Relaxed structures: MgNiP2O7

In MgNiP2O7, one O atom in 21 (site 1 of 4) was replaced by N, S or As. All runs used one cell of 33 atoms, in which the atoms and the lattice relaxed.

MgNiP2O7 (C2), spin-polarized, relaxed in GAM (VASP):
{"group": "C2", "cell": {"a": 6.565, "b": 8.375, "c": 4.536, "beta": 103.97}, "sites": [["Mg", "2a", 0, 0.0041, 0], ["Ni", "2a", 0, 0.3769, 0], ["O", "2b", 0, 0.699, 0.5], ["O", "4c", 0.1222, 0.1896, 0.2869], ["O", "4c", 0.2232, 0.8442, 0.2215], ["O", "4c", 0.2235, 0.541, 0.2247], ["P", "4c", 0.2159, 0.693, 0.4073]]}

N substituting for O (site 1 of 4) in MgNiP2O7 (C2), 1 in 21, spin-polarized, relaxed in r2SCAN (VASP):
{"group": "C2", "cell": {"a": 12.251, "b": 8.245, "c": 6.914, "beta": 95.29}, "sites": [["Mg", "2a", 0, 0.9988, 0], ["Mg", "4c", 0.1674, 0.499, 0.665], ["N", "2b", 0, 0.7806, 0.5], ["Ni", "2a", 0, 0.6255, 0], ["Ni", "4c", 0.1655, 0.1256, 0.6661], ["O", "4c", 0.0026, 0.1558, 0.7741], ["O", "4c", 0.0027, 0.462, 0.2204], ["O", "4c", 0.0537, 0.8095, 0.1774], ["O", "4c", 0.1094, 0.3129, 0.4944], ["O", "4c", 0.1611, 0.6558, 0.894], ["O", "4c", 0.1658, 0.9621, 0.8912], ["O", "4c", 0.1689, 0.9609, 0.4413], ["O", "4c", 0.1704, 0.2933, 0.1748], ["O", "4c", 0.1782, 0.655, 0.4348], ["O", "4c", 0.2208, 0.3124, 0.844], ["P", "4c", 0.0634, 0.3078, 0.2823], ["P", "4c", 0.107, 0.8049, 0.3879], ["P", "4c", 0.2287, 0.8076, 0.947]]}

N substituting for O (site 1 of 4) in MgNiP2O7 (C2), 1 in 21, spin-polarized, relaxed in PBEsol (VASP):
{"group": "C2", "cell": {"a": 12.166, "b": 8.206, "c": 6.936, "beta": 95.55}, "sites": [["Mg", "2a", 0, 0.0023, 0], ["Mg", "4c", 0.1702, 0.5056, 0.6619], ["N", "2b", 0, 0.7638, 0.5], ["Ni", "2a", 0, 0.6328, 0], ["Ni", "4c", 0.1671, 0.1294, 0.6643], ["O", "4c", 0.0075, 0.1552, 0.7701], ["O", "4c", 0.0083, 0.4645, 0.2134], ["O", "4c", 0.0582, 0.8144, 0.1692], ["O", "4c", 0.1097, 0.3158, 0.4961], ["O", "4c", 0.1559, 0.655, 0.8972], ["O", "4c", 0.1657, 0.9638, 0.4427], ["O", "4c", 0.1707, 0.9658, 0.8847], ["O", "4c", 0.172, 0.2704, 0.1782], ["O", "4c", 0.1816, 0.6551, 0.4273], ["O", "4c", 0.2175, 0.3155, 0.8447], ["P", "4c", 0.0638, 0.3064, 0.2818], ["P", "4c", 0.1027, 0.8042, 0.388], ["P", "4c", 0.2283, 0.8064, 0.9469]]}

N substituting for O (site 1 of 4) in MgNiP2O7 (C2), 1 in 21, spin-polarized, relaxed in GAM (VASP):
{"group": "C2", "cell": {"a": 12.499, "b": 8.369, "c": 7.0, "beta": 96.15}, "sites": [["Mg", "2a", 0, 0.9982, 0], ["Mg", "4c", 0.1686, 0.4958, 0.6653], ["N", "2b", 0, 0.7966, 0.5], ["Ni", "2a", 0, 0.6248, 0], ["Ni", "4c", 0.1696, 0.1235, 0.6628], ["O", "4c", 0.0029, 0.1565, 0.2201], ["O", "4c", 0.003, 0.4595, 0.2208], ["O", "4c", 0.0541, 0.8081, 0.1777], ["O", "4c", 0.11, 0.3112, 0.4923], ["O", "4c", 0.1647, 0.656, 0.8886], ["O", "4c", 0.1654, 0.9595, 0.8905], ["O", "4c", 0.1706, 0.9577, 0.4382], ["O", "4c", 0.1717, 0.303, 0.1764], ["O", "4c", 0.1732, 0.6553, 0.4393], ["O", "4c", 0.2207, 0.3101, 0.8469], ["P", "4c", 0.0654, 0.3076, 0.2796], ["P", "4c", 0.1044, 0.8057, 0.3909], ["P", "4c", 0.2294, 0.8076, 0.944]]}

S substituting for O (site 1 of 4) in MgNiP2O7 (C2), 1 in 21, spin-polarized, relaxed in r2SCAN (VASP):
{"group": "C2", "cell": {"a": 12.565, "b": 8.228, "c": 7.001, "beta": 97.23}, "sites": [["Mg", "2a", 0, 0.0089, 0], ["Mg", "4c", 0.1854, 0.5122, 0.6608], ["Ni", "2a", 0, 0.6328, 0], ["Ni", "4c", 0.1565, 0.1372, 0.6766], ["O", "4c", 0.0028, 0.1622, 0.2289], ["O", "4c", 0.0324, 0.4632, 0.195], ["O", "4c", 0.0637, 0.8235, 0.164], ["O", "4c", 0.111, 0.3254, 0.4986], ["O", "4c", 0.155, 0.6557, 0.8959], ["O", "4c", 0.1621, 0.9614, 0.4506], ["O", "4c", 0.1669, 0.9626, 0.8773], ["O", "4c", 0.1861, 0.2607, 0.2023], ["O", "4c", 0.1939, 0.66, 0.4098], ["O", "4c", 0.2135, 0.3225, 0.8613], ["P", "4c", 0.0756, 0.3091, 0.2816], ["P", "4c", 0.1156, 0.8022, 0.3707], ["P", "4c", 0.226, 0.806, 0.9359], ["S", "2b", 0, 0.6843, 0.5]]}

S substituting for O (site 1 of 4) in MgNiP2O7 (C2), 1 in 21, spin-polarized, relaxed in PBEsol (VASP):
{"group": "C2", "cell": {"a": 12.524, "b": 8.228, "c": 7.0, "beta": 96.96}, "sites": [["Mg", "2a", 0, 0.01, 0], ["Mg", "4c", 0.1875, 0.5136, 0.6613], ["Ni", "2a", 0, 0.6342, 0], ["Ni", "4c", 0.1564, 0.139, 0.6773], ["O", "4c", 0.0015, 0.1622, 0.2299], ["O", "4c", 0.0342, 0.4654, 0.1943], ["O", "4c", 0.0633, 0.8232, 0.1628], ["O", "4c", 0.1112, 0.3264, 0.5009], ["O", "4c", 0.1523, 0.6547, 0.8967], ["O", "4c", 0.1604, 0.9623, 0.4525], ["O", "4c", 0.1663, 0.9647, 0.8779], ["O", "4c", 0.1874, 0.2559, 0.2033], ["O", "4c", 0.1954, 0.659, 0.41], ["O", "4c", 0.2136, 0.3228, 0.86], ["P", "4c", 0.0757, 0.3094, 0.2824], ["P", "4c", 0.1151, 0.8013, 0.3713], ["P", "4c", 0.2245, 0.8058, 0.9366], ["S", "2b", 0, 0.6779, 0.5]]}

S substituting for O (site 1 of 4) in MgNiP2O7 (C2), 1 in 21, spin-polarized, relaxed in GAM (VASP):
{"group": "C2", "cell": {"a": 12.884, "b": 8.379, "c": 7.08, "beta": 98.11}, "sites": [["Mg", "2a", 0, 0.007, 0], ["Mg", "4c", 0.1813, 0.5065, 0.6604], ["Ni", "2a", 0, 0.6288, 0], ["Ni", "4c", 0.1628, 0.1346, 0.6736], ["O", "4c", 0.0047, 0.1607, 0.2242], ["O", "4c", 0.022, 0.4606, 0.2014], ["O", "4c", 0.0635, 0.8208, 0.1634], ["O", "4c", 0.1109, 0.3221, 0.4944], ["O", "4c", 0.1629, 0.6575, 0.8875], ["O", "4c", 0.165, 0.9606, 0.4438], ["O", "4c", 0.1702, 0.9603, 0.8752], ["O", "4c", 0.1793, 0.2742, 0.1932], ["O", "4c", 0.1887, 0.6603, 0.4153], ["O", "4c", 0.2151, 0.3207, 0.8592], ["P", "4c", 0.0724, 0.3086, 0.2783], ["P", "4c", 0.1147, 0.8043, 0.3712], ["P", "4c", 0.2302, 0.8073, 0.9337], ["S", "2b", 0, 0.6992, 0.5]]}

As substituting for O (site 1 of 4) in MgNiP2O7 (C2), 1 in 21, spin-polarized, relaxed in r2SCAN (VASP):
{"group": "C2", "cell": {"a": 12.956, "b": 8.247, "c": 6.967, "beta": 98.28}, "sites": [["As", "2b", 0, 0.6629, 0.5], ["Mg", "2a", 0, 0.0111, 0], ["Mg", "4c", 0.1952, 0.5096, 0.6606], ["Ni", "2a", 0, 0.635, 0], ["Ni", "4c", 0.1605, 0.1385, 0.673], ["O", "4c", 0.0047, 0.1674, 0.2239], ["O", "4c", 0.0454, 0.4658, 0.1886], ["O", "4c", 0.0658, 0.8247, 0.1603], ["O", "4c", 0.1131, 0.3253, 0.4977], ["O", "4c", 0.1538, 0.6571, 0.885], ["O", "4c", 0.1652, 0.9663, 0.444], ["O", "4c", 0.1706, 0.9617, 0.8678], ["O", "4c", 0.1872, 0.2527, 0.2028], ["O", "4c", 0.197, 0.6654, 0.411], ["O", "4c", 0.2158, 0.3206, 0.8645], ["P", "4c", 0.0797, 0.3083, 0.2779], ["P", "4c", 0.1175, 0.8048, 0.3721], ["P", "4c", 0.226, 0.8042, 0.9292]]}

As substituting for O (site 1 of 4) in MgNiP2O7 (C2), 1 in 21, spin-polarized, relaxed in PBEsol (VASP):
{"group": "C2", "cell": {"a": 12.889, "b": 8.242, "c": 6.961, "beta": 97.89}, "sites": [["As", "2b", 0, 0.6495, 0.5], ["Mg", "2a", 0, 0.0115, 0], ["Mg", "4c", 0.1985, 0.5117, 0.6618], ["Ni", "2a", 0, 0.6367, 0], ["Ni", "4c", 0.1599, 0.1403, 0.6743], ["O", "4c", 0.0041, 0.1678, 0.2244], ["O", "4c", 0.0475, 0.4684, 0.1886], ["O", "4c", 0.0651, 0.8243, 0.1605], ["O", "4c", 0.1135, 0.3267, 0.5002], ["O", "4c", 0.1504, 0.6564, 0.8864], ["O", "4c", 0.1624, 0.9665, 0.448], ["O", "4c", 0.1684, 0.9646, 0.8704], ["O", "4c", 0.1896, 0.2496, 0.2047], ["O", "4c", 0.1987, 0.664, 0.4108], ["O", "4c", 0.2161, 0.3215, 0.8632], ["P", "4c", 0.0804, 0.3088, 0.2788], ["P", "4c", 0.116, 0.8026, 0.3745], ["P", "4c", 0.2236, 0.8049, 0.9306]]}
